Relaxed structures: Pb2HfTiO6

In Pb2HfTiO6, every Hf atom was replaced by Zr or Sn. Each began in the structure of Pb2HfTiO6, and the atoms and the lattice relaxed within its symmetry.

Pb2HfTiO6 (P4/mmm), unstable to distortion according to a learned potential, relaxed in PBE (GPAW):
{"group": "P4/mmm", "cell": {"a": 5.737, "c": 4.098}, "sites": [["Hf", "1d", 0.5, 0.5, 0.5], ["O", "1a", 0, 0, 0], ["O", "1c", 0.5, 0.5, 0], ["O", "4k", 0.2426, 0.2426, 0.5], ["Pb", "2f", 0, 0.5, 0], ["Ti", "1b", 0, 0, 0.5]]}

Pb2SnTiO6 (P4/mmm), unstable to distortion according to a learned potential, relaxed in PBE (GPAW):
{"group": "P4/mmm", "cell": {"a": 5.707, "c": 4.058}, "sites": [["O", "1a", 0, 0, 0], ["O", "1c", 0.5, 0.5, 0], ["O", "4k", 0.244, 0.244, 0.5], ["Pb", "2f", 0, 0.5, 0], ["Sn", "1d", 0.5, 0.5, 0.5], ["Ti", "1b", 0, 0, 0.5]]}
